Relaxed structures: RhNi3

Films of RhNi3 with (0001) faces were cut to different thicknesses. Each has the bulk's composition, and bare surfaces. The in-plane lattice was held at the bulk's, and all atoms relaxed.

RhNi3 (P63/mmc), spin-polarized, relaxed in r2SCAN (VASP):
{"group": "P6_3/mmc", "cell": {"a": 5.082, "c": 4.118}, "sites": [["Ni", "6h", 0.1633, 0.3266, 0.75], ["Rh", "2c", "1/3", "2/3", 0.25]]}

RhNi3 (P63/mmc), spin-polarized, relaxed in PBEsol (VASP):
{"group": "P6_3/mmc", "cell": {"a": 5.055, "c": 4.093}, "sites": [["Ni", "6h", 0.1634, 0.3268, 0.75], ["Rh", "2c", "1/3", "2/3", 0.25]]}

The (0001) surface of RhNi3 (P63/mmc), 4.1 Å film, spin-polarized, relaxed in r2SCAN (VASP):
8
Lattice="5.082 0 0 -2.541 4.4011 0 0 0 15.0461" pbc="T T F"
Ni 1.251 0.722 6.537
Ni 3.831 0.722 6.537
Rh 0 2.934 6.503
Ni 2.541 2.957 6.537
Ni 0 1.444 8.509
Rh 2.541 1.467 8.543
Ni -1.29 3.679 8.509
Ni 1.29 3.679 8.509

The (0001) surface of RhNi3 (P63/mmc), 4.1 Å film, spin-polarized, relaxed in PBEsol (VASP):
8
Lattice="5.0552 0 0 -2.5276 4.3779 0 0 0 15.0461" pbc="T T F"
Ni 1.254 0.724 6.538
Ni 3.802 0.724 6.538
Rh 0 2.919 6.514
Ni 2.528 2.93 6.538
Ni 0 1.448 8.508
Rh 2.528 1.459 8.532
Ni -1.274 3.654 8.508
Ni 1.274 3.654 8.508

The (0001) surface of RhNi3 (P63/mmc), 6.1 Å film, spin-polarized, relaxed in r2SCAN (VASP):
12
Lattice="5.082 0 0 -2.541 4.4011 0 0 0 17.0921" pbc="T T F"
Ni 1.268 0.732 6.515
Ni 3.814 0.732 6.515
Rh 0 2.934 6.513
Ni 2.541 2.937 6.515
Ni 0 1.453 8.546
Rh 2.541 1.467 8.546
Ni -1.283 3.675 8.546
Ni 1.283 3.675 8.546
Ni 1.268 0.732 10.577
Ni 3.814 0.732 10.577
Rh 0 2.934 10.579
Ni 2.541 2.937 10.577

The (0001) surface of RhNi3 (P63/mmc), 6.1 Å film, spin-polarized, relaxed in PBEsol (VASP):
12
Lattice="5.0552 0 0 -2.5276 4.3779 0 0 0 17.0921" pbc="T T F"
Ni 1.258 0.727 6.539
Ni 3.797 0.727 6.539
Rh 0 2.919 6.507
Ni 2.528 2.925 6.539
Ni 0 1.444 8.546
Rh 2.528 1.459 8.546
Ni -1.277 3.656 8.546
Ni 1.277 3.656 8.546
Ni 1.258 0.727 10.553
Ni 3.797 0.727 10.553
Rh 0 2.919 10.585
Ni 2.528 2.925 10.553

The (0001) surface of RhNi3 (P63/mmc), 8.2 Å film, spin-polarized, relaxed in r2SCAN (VASP):
16
Lattice="5.082 0 0 -2.541 4.4011 0 0 0 19.1382" pbc="T T F"
Ni 1.27 0.733 6.52
Ni 3.812 0.733 6.52
Rh 0 2.934 6.5
Ni 2.541 2.935 6.52
Ni 0 1.438 8.533
Rh 2.541 1.467 8.54
Ni -1.296 3.682 8.533
Ni 1.296 3.682 8.533
Ni 1.245 0.719 10.605
Ni 3.837 0.719 10.605
Rh 0 2.934 10.598
Ni 2.541 2.963 10.605
Ni 0 1.466 12.618
Rh 2.541 1.467 12.638
Ni -1.271 3.668 12.618
Ni 1.271 3.668 12.618

The (0001) surface of RhNi3 (P63/mmc), 8.2 Å film, spin-polarized, relaxed in PBEsol (VASP):
16
Lattice="5.0552 0 0 -2.5276 4.3779 0 0 0 19.1382" pbc="T T F"
Ni 1.257 0.726 6.538
Ni 3.798 0.726 6.538
Rh 0 2.919 6.507
Ni 2.528 2.926 6.538
Ni 0 1.438 8.544
Rh 2.528 1.459 8.544
Ni -1.283 3.659 8.544
Ni 1.283 3.659 8.544
Ni 1.245 0.719 10.594
Ni 3.81 0.719 10.594
Rh 0 2.919 10.595
Ni 2.528 2.94 10.594
Ni 0 1.452 12.6
Rh 2.528 1.459 12.631
Ni -1.271 3.652 12.6
Ni 1.271 3.652 12.6
